Relaxed structures: Cr2S3Se

Biaxial strain was applied to Cr2S3Se in the (0001) plane. Positive strain is tensile. The atoms and the rest of the lattice relaxed, so that the only stress is the imposed one.

Cr2S3Se (P3m1), relaxed in rev-vdW-DF2 (VASP):
{"group": "P3m1", "cell": {"a": 3.072, "c": 12.36}, "sites": [["Cr", "1a", 0, 0, 0.005], ["Cr", "1a", 0, 0, 0.4898], ["S", "1b", "1/3", "2/3", 0.3737], ["S", "1c", "2/3", "1/3", 0.1229], ["S", "1c", "2/3", "1/3", 0.8872], ["Se", "1b", "1/3", "2/3", 0.6216]]}

Cr2S3Se (P3m1), relaxed in optB88-vdW (SIESTA):
{"group": "P3m1", "cell": {"a": 3.114, "c": 12.348}, "sites": [["Cr", "1a", 0, 0, 0.005], ["Cr", "1a", 0, 0, 0.4894], ["S", "1b", "1/3", "2/3", 0.3722], ["S", "1c", "2/3", "1/3", 0.1242], ["S", "1c", "2/3", "1/3", 0.8861], ["Se", "1b", "1/3", "2/3", 0.6232]]}

Cr2S3Se (P3m1), -0.5% biaxial strain in the (0001) plane, relaxed in r2SCAN+D3(BJ) (VASP):
{"group": "P3m1", "cell": {"a": 3.058, "c": 12.42}, "sites": [["Cr", "1a", 0, 0, 0.0046], ["Cr", "1a", 0, 0, 0.4904], ["S", "1b", "1/3", "2/3", 0.3755], ["S", "1c", "2/3", "1/3", 0.1212], ["S", "1c", "2/3", "1/3", 0.888], ["Se", "1b", "1/3", "2/3", 0.6203]]}

Cr2S3Se (P3m1), -0.5% biaxial strain in the (0001) plane, relaxed in rev-vdW-DF2 (VASP):
{"group": "P3m1", "cell": {"a": 3.057, "c": 12.406}, "sites": [["Cr", "1a", 0, 0, 0.0049], ["Cr", "1a", 0, 0, 0.4898], ["S", "1b", "1/3", "2/3", 0.3738], ["S", "1c", "2/3", "1/3", 0.1228], ["S", "1c", "2/3", "1/3", 0.8873], ["Se", "1b", "1/3", "2/3", 0.6215]]}

Cr2S3Se (P3m1), -0.5% biaxial strain in the (0001) plane, relaxed in r2SCAN+rVV10 (VASP):
{"group": "P3m1", "cell": {"a": 3.064, "c": 12.506}, "sites": [["Cr", "1a", 0, 0, 0.0047], ["Cr", "1a", 0, 0, 0.4903], ["S", "1b", "1/3", "2/3", 0.376], ["S", "1c", "2/3", "1/3", 0.1207], ["S", "1c", "2/3", "1/3", 0.8888], ["Se", "1b", "1/3", "2/3", 0.6195]]}

Cr2S3Se (P3m1), -0.5% biaxial strain in the (0001) plane, relaxed in optB88-vdW (SIESTA):
{"group": "P3m1", "cell": {"a": 3.099, "c": 12.397}, "sites": [["Cr", "1a", 0, 0, 0.0049], ["Cr", "1a", 0, 0, 0.4895], ["S", "1b", "1/3", "2/3", 0.3725], ["S", "1c", "2/3", "1/3", 0.1239], ["S", "1c", "2/3", "1/3", 0.8861], ["Se", "1b", "1/3", "2/3", 0.6232]]}

Cr2S3Se (P3m1), +0.5% biaxial strain in the (0001) plane, relaxed in r2SCAN+D3(BJ) (VASP):
{"group": "P3m1", "cell": {"a": 3.089, "c": 12.329}, "sites": [["Cr", "1a", 0, 0, 0.0047], ["Cr", "1a", 0, 0, 0.4903], ["S", "1b", "1/3", "2/3", 0.3752], ["S", "1c", "2/3", "1/3", 0.1216], ["S", "1c", "2/3", "1/3", 0.888], ["Se", "1b", "1/3", "2/3", 0.6203]]}

Cr2S3Se (P3m1), +0.5% biaxial strain in the (0001) plane, relaxed in rev-vdW-DF2 (VASP):
{"group": "P3m1", "cell": {"a": 3.088, "c": 12.305}, "sites": [["Cr", "1a", 0, 0, 0.005], ["Cr", "1a", 0, 0, 0.4897], ["S", "1b", "1/3", "2/3", 0.3734], ["S", "1c", "2/3", "1/3", 0.1232], ["S", "1c", "2/3", "1/3", 0.887], ["Se", "1b", "1/3", "2/3", 0.6217]]}

Cr2S3Se (P3m1), +0.5% biaxial strain in the (0001) plane, relaxed in r2SCAN+rVV10 (VASP):
{"group": "P3m1", "cell": {"a": 3.095, "c": 12.409}, "sites": [["Cr", "1a", 0, 0, 0.0048], ["Cr", "1a", 0, 0, 0.4902], ["S", "1b", "1/3", "2/3", 0.3757], ["S", "1c", "2/3", "1/3", 0.1211], ["S", "1c", "2/3", "1/3", 0.8887], ["Se", "1b", "1/3", "2/3", 0.6196]]}

Cr2S3Se (P3m1), +0.5% biaxial strain in the (0001) plane, relaxed in optB88-vdW (SIESTA):
{"group": "P3m1", "cell": {"a": 3.13, "c": 12.299}, "sites": [["Cr", "1a", 0, 0, 0.005], ["Cr", "1a", 0, 0, 0.4894], ["S", "1b", "1/3", "2/3", 0.3721], ["S", "1c", "2/3", "1/3", 0.1244], ["S", "1c", "2/3", "1/3", 0.8859], ["Se", "1b", "1/3", "2/3", 0.6233]]}

Cr2S3Se (P3m1), +1% biaxial strain in the (0001) plane, relaxed in r2SCAN+D3(BJ) (VASP):
{"group": "P3m1", "cell": {"a": 3.104, "c": 12.281}, "sites": [["Cr", "1a", 0, 0, 0.0047], ["Cr", "1a", 0, 0, 0.4902], ["S", "1b", "1/3", "2/3", 0.3751], ["S", "1c", "2/3", "1/3", 0.1218], ["S", "1c", "2/3", "1/3", 0.8879], ["Se", "1b", "1/3", "2/3", 0.6204]]}

Cr2S3Se (P3m1), +1% biaxial strain in the (0001) plane, relaxed in rev-vdW-DF2 (VASP):
{"group": "P3m1", "cell": {"a": 3.103, "c": 12.25}, "sites": [["Cr", "1a", 0, 0, 0.0051], ["Cr", "1a", 0, 0, 0.4896], ["S", "1b", "1/3", "2/3", 0.3731], ["S", "1c", "2/3", "1/3", 0.1235], ["S", "1c", "2/3", "1/3", 0.8869], ["Se", "1b", "1/3", "2/3", 0.6218]]}

Cr2S3Se (P3m1), +1% biaxial strain in the (0001) plane, relaxed in r2SCAN+rVV10 (VASP):
{"group": "P3m1", "cell": {"a": 3.11, "c": 12.357}, "sites": [["Cr", "1a", 0, 0, 0.0046], ["Cr", "1a", 0, 0, 0.4904], ["S", "1b", "1/3", "2/3", 0.3757], ["S", "1c", "2/3", "1/3", 0.1211], ["S", "1c", "2/3", "1/3", 0.8883], ["Se", "1b", "1/3", "2/3", 0.6199]]}

Cr2S3Se (P3m1), +1% biaxial strain in the (0001) plane, relaxed in optB88-vdW (SIESTA):
{"group": "P3m1", "cell": {"a": 3.146, "c": 12.242}, "sites": [["Cr", "1a", 0, 0, 0.005], ["Cr", "1a", 0, 0, 0.4893], ["S", "1b", "1/3", "2/3", 0.3719], ["S", "1c", "2/3", "1/3", 0.1246], ["S", "1c", "2/3", "1/3", 0.8857], ["Se", "1b", "1/3", "2/3", 0.6235]]}

Cr2S3Se (P3m1), +1% biaxial strain in the (0001) plane, other dimensions held, relaxed in r2SCAN+D3(BJ) (VASP):
{"group": "P3m1", "cell": {"a": 3.104, "c": 12.375}, "sites": [["Cr", "1a", 0, 0, 0.0048], ["Cr", "1a", 0, 0, 0.4903], ["S", "1b", "1/3", "2/3", 0.3759], ["S", "1c", "2/3", "1/3", 0.1209], ["S", "1c", "2/3", "1/3", 0.8887], ["Se", "1b", "1/3", "2/3", 0.6195]]}

Cr2S3Se (P3m1), +1% biaxial strain in the (0001) plane, other dimensions held, relaxed in rev-vdW-DF2 (VASP):
{"group": "P3m1", "cell": {"a": 3.103, "c": 12.356}, "sites": [["Cr", "1a", 0, 0, 0.0051], ["Cr", "1a", 0, 0, 0.4897], ["S", "1b", "1/3", "2/3", 0.3741], ["S", "1c", "2/3", "1/3", 0.1225], ["S", "1c", "2/3", "1/3", 0.8878], ["Se", "1b", "1/3", "2/3", 0.6208]]}

Cr2S3Se (P3m1), +1% biaxial strain in the (0001) plane, other dimensions held, relaxed in r2SCAN+rVV10 (VASP):
{"group": "P3m1", "cell": {"a": 3.11, "c": 12.458}, "sites": [["Cr", "1a", 0, 0, 0.0048], ["Cr", "1a", 0, 0, 0.4902], ["S", "1b", "1/3", "2/3", 0.3764], ["S", "1c", "2/3", "1/3", 0.1204], ["S", "1c", "2/3", "1/3", 0.8894], ["Se", "1b", "1/3", "2/3", 0.6188]]}

Cr2S3Se (P3m1), +1% biaxial strain in the (0001) plane, other dimensions held, relaxed in optB88-vdW (SIESTA):
{"group": "P3m1", "cell": {"a": 3.146, "c": 12.351}, "sites": [["Cr", "1a", 0, 0, 0.0052], ["Cr", "1a", 0, 0, 0.4892], ["S", "1b", "1/3", "2/3", 0.3727], ["S", "1c", "2/3", "1/3", 0.1239], ["S", "1c", "2/3", "1/3", 0.8868], ["Se", "1b", "1/3", "2/3", 0.6223]]}
